Relaxed structures: Ru4IrNiAl4

One point defect at a time was put into Ru4IrNiAl4: Ru vacancy (site 1 of 4); Ir vacancy; Ni-on-Ir antisite. The perfect cell has 40 atoms. Its lattice was held, and the atoms relaxed.

A neutral Ru vacancy (site 1 of 4) in Ru4IrNiAl4 (P4mm), 40-atom cell, relaxed in r2SCAN:
{"group": "I4mm", "cell": {"a": 5.867, "c": 30.395}, "sites": [["Al", "8c", 0.2439, 0.2439, 0.1538], ["Al", "8c", 0.2448, 0.2448, 0.9499], ["Al", "8c", 0.2477, 0.2477, 0.3501], ["Al", "8c", 0.2498, 0.2498, 0.2523], ["Ir", "8c", 0.232, 0.232, 0.546], ["Ni", "2a", 0, 0, 0.0009], ["Ni", "2a", 0, 0, 0.4896], ["Ni", "4b", 0, 0.5, 0.4945], ["Ru", "2a", 0, 0, 0.0931], ["Ru", "2a", 0, 0, 0.203], ["Ru", "2a", 0, 0, 0.401], ["Ru", "2a", 0, 0, 0.6051], ["Ru", "2a", 0, 0, 0.7007], ["Ru", "2a", 0, 0, 0.8012], ["Ru", "2a", 0, 0, 0.9004], ["Ru", "4b", 0, 0.5, 0.1003], ["Ru", "4b", 0, 0.5, 0.2021], ["Ru", "4b", 0, 0.5, 0.3009], ["Ru", "4b", 0, 0.5, 0.4002]]}

A neutral Ru vacancy (site 1 of 4) in Ru4IrNiAl4 (P4mm), 40-atom cell, relaxed in PBEsol:
{"group": "I4mm", "cell": {"a": 5.85, "c": 30.355}, "sites": [["Al", "8c", 0.2436, 0.2436, 0.1535], ["Al", "8c", 0.244, 0.244, 0.9501], ["Al", "8c", 0.2456, 0.2456, 0.3499], ["Al", "8c", 0.2487, 0.2487, 0.2524], ["Ir", "8c", 0.2315, 0.2315, 0.5461], ["Ni", "2a", 0, 0, 0.0012], ["Ni", "2a", 0, 0, 0.4896], ["Ni", "4b", 0, 0.5, 0.4946], ["Ru", "2a", 0, 0, 0.0926], ["Ru", "2a", 0, 0, 0.2029], ["Ru", "2a", 0, 0, 0.4015], ["Ru", "2a", 0, 0, 0.6054], ["Ru", "2a", 0, 0, 0.7007], ["Ru", "2a", 0, 0, 0.8013], ["Ru", "2a", 0, 0, 0.8997], ["Ru", "4b", 0, 0.5, 0.1002], ["Ru", "4b", 0, 0.5, 0.2022], ["Ru", "4b", 0, 0.5, 0.3008], ["Ru", "4b", 0, 0.5, 0.4002]]}

A neutral Ir vacancy in Ru4IrNiAl4 (P4mm), 40-atom cell, relaxed in r2SCAN:
{"group": "I4mm", "cell": {"a": 5.867, "c": 30.395}, "sites": [["Al", "2a", 0, 0, 0.0007], ["Al", "2a", 0, 0, 0.1025], ["Al", "2a", 0, 0, 0.1965], ["Al", "2a", 0, 0, 0.4021], ["Al", "2a", 0, 0, 0.5001], ["Al", "2a", 0, 0, 0.6008], ["Al", "2a", 0, 0, 0.7079], ["Al", "2a", 0, 0, 0.8958], ["Al", "4b", 0, 0.5, 0.0007], ["Al", "4b", 0, 0.5, 0.1019], ["Al", "4b", 0, 0.5, 0.2038], ["Al", "4b", 0, 0.5, 0.4006], ["Ir", "2a", 0, 0, 0.7939], ["Ir", "4b", 0, 0.5, 0.2949], ["Ni", "8c", 0.2166, 0.2166, 0.2501], ["Ru", "8c", 0.2397, 0.2397, 0.3461], ["Ru", "8c", 0.2454, 0.2454, 0.6533], ["Ru", "8c", 0.2478, 0.2478, 0.9493], ["Ru", "8c", 0.2497, 0.2497, 0.0509]]}

A neutral Ir vacancy in Ru4IrNiAl4 (P4mm), 40-atom cell, relaxed in PBEsol:
{"group": "I4mm", "cell": {"a": 5.85, "c": 30.355}, "sites": [["Al", "2a", 0, 0, 0.0006], ["Al", "2a", 0, 0, 0.1026], ["Al", "2a", 0, 0, 0.1969], ["Al", "2a", 0, 0, 0.402], ["Al", "2a", 0, 0, 0.4999], ["Al", "2a", 0, 0, 0.6007], ["Al", "2a", 0, 0, 0.7085], ["Al", "2a", 0, 0, 0.8955], ["Al", "4b", 0, 0.5, 0.0005], ["Al", "4b", 0, 0.5, 0.1019], ["Al", "4b", 0, 0.5, 0.2043], ["Al", "4b", 0, 0.5, 0.4002], ["Ir", "2a", 0, 0, 0.7942], ["Ir", "4b", 0, 0.5, 0.2951], ["Ni", "8c", 0.2162, 0.2162, 0.2506], ["Ru", "8c", 0.2388, 0.2388, 0.3458], ["Ru", "8c", 0.2449, 0.2449, 0.6533], ["Ru", "8c", 0.2476, 0.2476, 0.9491], ["Ru", "8c", 0.2496, 0.2496, 0.0508]]}

A neutral Ni-on-Ir antisite in Ru4IrNiAl4 (P4mm), 40-atom cell, relaxed in r2SCAN:
{"group": "I4mm", "cell": {"a": 5.867, "c": 30.395}, "sites": [["Al", "2a", 0, 0, 0.0007], ["Al", "2a", 0, 0, 0.102], ["Al", "2a", 0, 0, 0.1951], ["Al", "2a", 0, 0, 0.402], ["Al", "2a", 0, 0, 0.5011], ["Al", "2a", 0, 0, 0.5998], ["Al", "2a", 0, 0, 0.7065], ["Al", "2a", 0, 0, 0.9015], ["Al", "4b", 0, 0.5, 0.001], ["Al", "4b", 0, 0.5, 0.1012], ["Al", "4b", 0, 0.5, 0.202], ["Al", "4b", 0, 0.5, 0.4023], ["Ir", "2a", 0, 0, 0.7937], ["Ir", "4b", 0, 0.5, 0.2956], ["Ni", "2a", 0, 0, 0.3005], ["Ni", "8c", 0.2219, 0.2219, 0.2466], ["Ru", "8c", 0.2448, 0.2448, 0.652], ["Ru", "8c", 0.2492, 0.2492, 0.0507], ["Ru", "8c", 0.2496, 0.2496, 0.3486], ["Ru", "8c", 0.2499, 0.2499, 0.4503]]}

A neutral Ni-on-Ir antisite in Ru4IrNiAl4 (P4mm), 40-atom cell, relaxed in PBEsol:
{"group": "I4mm", "cell": {"a": 5.85, "c": 30.355}, "sites": [["Al", "2a", 0, 0, 0.0006], ["Al", "2a", 0, 0, 0.102], ["Al", "2a", 0, 0, 0.1955], ["Al", "2a", 0, 0, 0.4018], ["Al", "2a", 0, 0, 0.501], ["Al", "2a", 0, 0, 0.5998], ["Al", "2a", 0, 0, 0.7067], ["Al", "2a", 0, 0, 0.9012], ["Al", "4b", 0, 0.5, 0.0009], ["Al", "4b", 0, 0.5, 0.1012], ["Al", "4b", 0, 0.5, 0.2023], ["Al", "4b", 0, 0.5, 0.402], ["Ir", "2a", 0, 0, 0.7939], ["Ir", "4b", 0, 0.5, 0.2958], ["Ni", "2a", 0, 0, 0.3004], ["Ni", "8c", 0.223, 0.223, 0.2467], ["Ru", "8c", 0.2446, 0.2446, 0.652], ["Ru", "8c", 0.2491, 0.2491, 0.0507], ["Ru", "8c", 0.2498, 0.2498, 0.3485], ["Ru", "8c", 0.25, 0.25, 0.4503]]}
